Relaxed structures: TiS3

In TiS3, one Ti atom in 8 was replaced by Fe, Ru or Au. All runs used one cell of 32 atoms, in which the atoms and the lattice relaxed.

Fe substituting for Ti in TiS3 (P21/m), 1 in 8, relaxed in r2SCAN+rVV10:
32
Lattice="-5.0462 6.729 -0.0173 -5.0462 -6.729 -0.0173 3.8975 0 8.7823" pbc="T T T"
S -5.412 -2.546 1.462
S -3.35 0.735 1.502
S -5.382 0.837 1.525
S -0.366 0.864 1.479
S -5.382 4.21 1.525
S -3.35 4.311 1.502
S -3.447 -5.65 1.795
S -3.447 -2.762 1.795
Fe -4.768 -4.206 3
Ti -4.315 2.523 3.009
Ti -4.403 -0.886 3.068
Ti 0.643 -0.797 3.085
S -1.622 -4.206 3.922
S -6.875 -0.841 3.91
S -1.829 -0.842 3.927
S -1.851 2.523 3.92
S -4.396 -2.652 4.733
S -4.305 0.823 4.804
S 0.65 0.969 4.75
S -4.305 4.224 4.804
Ti -6.796 0.872 5.649
Ti -1.75 -2.555 5.667
Ti -1.816 0.839 5.708
Ti -1.816 4.208 5.708
S -2.789 -4.206 7.152
S -0.75 -4.206 7.22
S -2.821 -0.877 7.185
S -5.826 -0.838 7.161
S -0.78 -0.845 7.179
S 2.225 -0.806 7.203
S -2.84 2.523 7.224
S -0.803 2.523 7.202

Fe substituting for Ti in TiS3 (P21/m), 1 in 8, relaxed in rVV10:
32
Lattice="-5.1008 6.801 -0.0456 -5.1008 -6.801 -0.0456 3.9886 0 8.8652" pbc="T T T"
S -5.44 -2.566 1.422
S -3.348 0.747 1.479
S -5.408 0.846 1.493
S -0.339 0.866 1.467
S -5.408 4.254 1.493
S -3.348 4.354 1.479
S -8.547 1.081 1.71
S -3.446 -2.781 1.756
Fe -4.786 -4.251 2.987
Ti -4.334 2.55 3.001
Ti -4.421 -0.9 3.056
Ti 0.679 -0.801 3.101
S -1.618 -4.251 3.943
S -1.824 -0.853 3.944
S -6.925 -0.848 3.898
S -1.847 2.55 3.94
S -4.419 -2.676 4.748
S -4.33 0.828 4.814
S 0.681 0.975 4.794
S -4.33 4.272 4.814
Ti -1.747 -2.585 5.708
Ti -1.819 0.847 5.746
Ti -6.848 0.884 5.662
Ti -1.819 4.253 5.746
S -2.807 -4.251 7.206
S -2.84 -0.887 7.243
S -0.769 -0.851 7.234
S -5.87 -0.849 7.188
S -0.737 -4.251 7.28
S 2.261 -0.813 7.288
S -2.86 2.55 7.283
S -0.793 2.55 7.252

Ru substituting for Ti in TiS3 (P21/m), 1 in 8, relaxed in r2SCAN+rVV10:
32
Lattice="-5.0586 6.75 -0.0118 -5.0586 -6.75 -0.0118 3.9015 0 8.8174" pbc="T T T"
S -5.421 -2.466 1.41
S -0.363 0.779 1.421
S -3.367 0.757 1.553
S -5.397 0.858 1.571
S -5.397 4.204 1.571
S -3.367 4.305 1.553
S -3.449 -2.708 1.737
S -8.508 1.021 1.725
Ru -4.798 -4.219 3.002
Ti -4.42 -0.893 3.094
Ti 0.638 -0.795 3.106
Ti -4.341 2.531 3.066
S -6.891 -0.847 3.948
S -1.635 -4.219 3.971
S -1.833 -0.841 3.96
S -1.906 2.531 3.979
S -4.402 -2.622 4.791
S -4.323 0.819 4.845
S 0.656 0.934 4.803
S -4.323 4.243 4.845
Ti -1.742 -2.563 5.706
Ti -6.8 0.875 5.695
Ti -1.832 0.833 5.753
Ti -1.832 4.23 5.753
S -2.783 -4.219 7.189
S -2.826 -0.886 7.223
S -5.843 -0.845 7.211
S -0.785 -0.842 7.223
S 2.232 -0.801 7.235
S -0.806 2.531 7.224
S -0.742 -4.219 7.257
S -2.843 2.531 7.279

Ru substituting for Ti in TiS3 (P21/m), 1 in 8, relaxed in rVV10:
32
Lattice="-5.1083 6.826 -0.0582 -5.1083 -6.826 -0.0582 4.0205 0 8.9126" pbc="T T T"
S -5.415 -2.484 1.351
S -0.306 0.777 1.409
S -3.333 0.773 1.515
S -5.392 0.869 1.518
S -5.392 4.25 1.518
S -3.333 4.347 1.515
S -8.522 1.02 1.622
S -3.414 -2.726 1.68
Ru -4.788 -4.266 2.968
Ti -4.334 2.56 3.041
Ti -4.41 -0.905 3.064
Ti 0.698 -0.802 3.122
S -6.918 -0.854 3.913
S -1.614 -4.266 3.988
S -1.809 -0.852 3.971
S -1.883 2.56 3.992
S -4.407 -2.643 4.788
S -4.331 0.827 4.839
S 0.701 0.937 4.846
S -4.331 4.293 4.839
Ti -1.732 -2.593 5.742
Ti -6.84 0.887 5.684
Ti -1.824 0.841 5.786
Ti -1.824 4.278 5.786
S -2.795 -4.266 7.241
S -5.879 -0.857 7.216
S -0.723 -4.266 7.308
S -2.841 -0.894 7.273
S -0.771 -0.849 7.274
S 2.267 -0.813 7.332
S -2.855 2.56 7.328
S -0.788 2.56 7.272

Au substituting for Ti in TiS3 (P21/m), 1 in 8, spin-polarized, relaxed in r2SCAN+rVV10:
32
Lattice="-5.0483 6.8986 -0.0063 -5.0483 -6.8986 -0.0063 3.8808 0 8.8239" pbc="T T T"
S -3.253 -2.132 1.287
S -8.302 0.407 1.281
S -5.349 0.856 1.548
S -5.349 4.318 1.548
S -5.169 -2.627 1.609
S -0.121 0.902 1.615
S -3.316 0.992 1.633
S -3.316 4.182 1.633
Ti -4.3 -0.808 3.038
Ti -4.3 5.982 3.038
Ti -4.452 2.587 3.124
Au -4.79 -4.312 3.259
S -1.804 -4.312 3.941
S -6.878 -0.886 3.963
S -1.83 -0.839 3.969
S -2.115 2.587 4.131
S -4.376 -2.54 4.86
S -4.384 0.838 4.866
S 0.672 0.815 4.866
S -4.384 4.336 4.866
Ti -1.846 -2.616 5.699
Ti -6.894 0.892 5.693
Ti -1.894 0.824 5.8
Ti -1.894 4.35 5.8
S -2.838 -4.312 7.229
S -0.803 -4.312 7.187
S -2.901 -0.928 7.22
S -0.863 -0.885 7.244
S -5.911 -0.84 7.238
S 2.148 -0.797 7.226
S -0.83 2.587 7.196
S -2.859 2.587 7.364

Au substituting for Ti in TiS3 (P21/m), 1 in 8, spin-polarized, relaxed in rVV10:
32
Lattice="-5.1013 6.9837 -0.0479 -5.1013 -6.9837 -0.0479 3.994 0 8.9223" pbc="T T T"
S -3.21 -2.126 1.244
S -8.311 0.38 1.196
S -5.154 -2.642 1.54
S -5.349 0.878 1.51
S -5.349 4.36 1.51
S -0.052 0.896 1.588
S -3.287 1.012 1.606
S -3.287 4.225 1.606
Ti -4.298 -0.814 3.015
Ti -4.298 6.052 3.015
Ti -4.452 2.619 3.114
Au -4.788 -4.365 3.218
S -6.905 -0.895 3.94
S -1.782 -4.365 3.963
S -1.804 -0.851 3.988
S -2.113 2.619 4.161
S -4.39 -2.562 4.859
S -4.402 0.842 4.87
S 0.711 0.817 4.907
S -4.402 4.396 4.87
Ti -1.842 -2.65 5.736
Ti -6.943 0.904 5.688
Ti -1.893 0.836 5.84
Ti -1.893 4.402 5.84
S -0.792 -4.365 7.243
S -2.933 -0.942 7.248
S -0.818 2.619 7.248
S -2.856 -4.365 7.284
S -5.97 -0.85 7.274
S -0.868 -0.896 7.322
S 2.168 -0.804 7.296
S -2.875 2.619 7.438
